Relaxed structures: Sn2S3Te

One point defect at a time was put into Sn2S3Te: Te vacancy; Sn interstitial. The perfect cell has 24 atoms. Its lattice was held, and the atoms relaxed.

Sn2S3Te (P3m1), relaxed in r2SCAN+D3(BJ) (VASP):
{"group": "P3m1", "cell": {"a": 3.758, "c": 12.366}, "sites": [["S", "1a", 0, 0, 0.5188], ["S", "1a", 0, 0, 0.9864], ["S", "1c", "2/3", "1/3", 0.7504], ["Sn", "1b", "1/3", "2/3", 0.6353], ["Sn", "1c", "2/3", "1/3", 0.1024], ["Te", "1b", "1/3", "2/3", 0.2567]]}

Sn2S3Te (P3m1), relaxed in rev-vdW-DF2 (Quantum ESPRESSO):
{"group": "P3m1", "cell": {"a": 3.769, "c": 12.307}, "sites": [["S", "1a", 0, 0, 0.0188], ["S", "1a", 0, 0, 0.4835], ["S", "1c", "2/3", "1/3", 0.2454], ["Sn", "1b", "1/3", "2/3", 0.3636], ["Sn", "1c", "2/3", "1/3", 0.9], ["Te", "1b", "1/3", "2/3", 0.7387]]}

A neutral Te vacancy in Sn2S3Te (P3m1), 24-atom cell, relaxed in r2SCAN+D3(BJ) (VASP):
{"group": "P3m1", "cell": {"a": 7.515, "c": 12.366}, "sites": [["S", "1b", "1/3", "2/3", 0.0034], ["S", "1b", "1/3", "2/3", 0.4836], ["S", "1c", "2/3", "1/3", 0.2523], ["S", "3d", 0.1676, 0.3352, 0.2507], ["S", "3d", 0.3284, 0.1642, 0.0167], ["S", "3d", 0.3306, 0.1653, 0.4824], ["Sn", "1a", 0, 0, 0.3643], ["Sn", "1c", "2/3", "1/3", 0.9102], ["Sn", "3d", 0.0004, 0.5002, 0.3669], ["Sn", "3d", 0.167, 0.334, 0.8929], ["Te", "3d", 0.5117, 0.0234, 0.7396]]}

A neutral Te vacancy in Sn2S3Te (P3m1), 24-atom cell, relaxed in rev-vdW-DF2 (Quantum ESPRESSO):
{"group": "P3m1", "cell": {"a": 7.539, "c": 12.307}, "sites": [["S", "1b", "1/3", "2/3", 0.4867], ["S", "1b", "1/3", "2/3", 0.9991], ["S", "1c", "2/3", "1/3", 0.2488], ["S", "3d", 0.1689, 0.3377, 0.2457], ["S", "3d", 0.323, 0.1615, 0.027], ["S", "3d", 0.3285, 0.1643, 0.4837], ["Sn", "1a", 0, 0, 0.3603], ["Sn", "1c", "2/3", "1/3", 0.9316], ["Sn", "3d", 0.0008, 0.5004, 0.366], ["Sn", "3d", 0.1624, 0.3248, 0.8924], ["Te", "3d", 0.5234, 0.0469, 0.7302]]}

A neutral Te vacancy in Sn2S3Te (P3m1), 24-atom cell, relaxed in LDA (CP2K):
{"group": "P3m1", "cell": {"a": 7.431, "c": 11.877}, "sites": [["S", "1b", "1/3", "2/3", 0.0053], ["S", "1b", "1/3", "2/3", 0.487], ["S", "1c", "2/3", "1/3", 0.2442], ["S", "3d", 0.1684, 0.3369, 0.2417], ["S", "3d", 0.3239, 0.1619, 0.0294], ["S", "3d", 0.3294, 0.1647, 0.4842], ["Sn", "1a", 0, 0, 0.3595], ["Sn", "1c", "2/3", "1/3", 0.9288], ["Sn", "3d", 0.0007, 0.5004, 0.3638], ["Sn", "3d", 0.1639, 0.3277, 0.8943], ["Te", "3d", 0.5189, 0.0379, 0.7322]]}

A neutral Sn interstitial in Sn2S3Te (P3m1), 24-atom cell, relaxed in r2SCAN+D3(BJ) (VASP):
{"group": "P3m1", "cell": {"a": 7.515, "c": 12.366}, "sites": [["S", "1a", 0, 0, 0.2448], ["S", "1c", "2/3", "1/3", 0.0226], ["S", "1c", "2/3", "1/3", 0.4745], ["S", "3d", 0.1635, 0.3271, 0.0244], ["S", "3d", 0.1635, 0.3271, 0.4778], ["S", "3d", 0.5044, 0.0088, 0.24], ["Sn", "1a", 0, 0, 0.6085], ["Sn", "1a", 0, 0, 0.9006], ["Sn", "1b", "1/3", "2/3", 0.3473], ["Sn", "3d", 0.0082, 0.5041, 0.9128], ["Sn", "3d", 0.3367, 0.1684, 0.3563], ["Te", "1b", "1/3", "2/3", 0.7485], ["Te", "3d", 0.3633, 0.1817, 0.7435]]}

A neutral Sn interstitial in Sn2S3Te (P3m1), 24-atom cell, relaxed in rev-vdW-DF2 (Quantum ESPRESSO):
{"group": "P3m1", "cell": {"a": 7.539, "c": 12.307}, "sites": [["S", "1a", 0, 0, 0.2409], ["S", "1c", "2/3", "1/3", 0.0295], ["S", "1c", "2/3", "1/3", 0.4766], ["S", "3d", 0.1623, 0.3247, 0.0312], ["S", "3d", 0.1654, 0.3308, 0.4792], ["S", "3d", 0.5041, 0.0083, 0.2355], ["Sn", "1a", 0, 0, 0.6077], ["Sn", "1a", 0, 0, 0.9022], ["Sn", "1b", "1/3", "2/3", 0.344], ["Sn", "3d", 0.0088, 0.5044, 0.9176], ["Sn", "3d", 0.3366, 0.1683, 0.3552], ["Te", "1b", "1/3", "2/3", 0.7429], ["Te", "3d", 0.3728, 0.1864, 0.737]]}

A neutral Sn interstitial in Sn2S3Te (P3m1), 24-atom cell, relaxed in LDA (CP2K):
{"group": "P3m1", "cell": {"a": 7.431, "c": 11.877}, "sites": [["S", "1a", 0, 0, 0.2369], ["S", "1c", "2/3", "1/3", 0.0317], ["S", "1c", "2/3", "1/3", 0.4765], ["S", "3d", 0.1635, 0.3269, 0.0344], ["S", "3d", 0.166, 0.3319, 0.4786], ["S", "3d", 0.5036, 0.0073, 0.2316], ["Sn", "1a", 0, 0, 0.6083], ["Sn", "1a", 0, 0, 0.9056], ["Sn", "1b", "1/3", "2/3", 0.3411], ["Sn", "3d", 0.0096, 0.5048, 0.9178], ["Sn", "3d", 0.3365, 0.1682, 0.3533], ["Te", "1b", "1/3", "2/3", 0.7441], ["Te", "3d", 0.3685, 0.1842, 0.74]]}
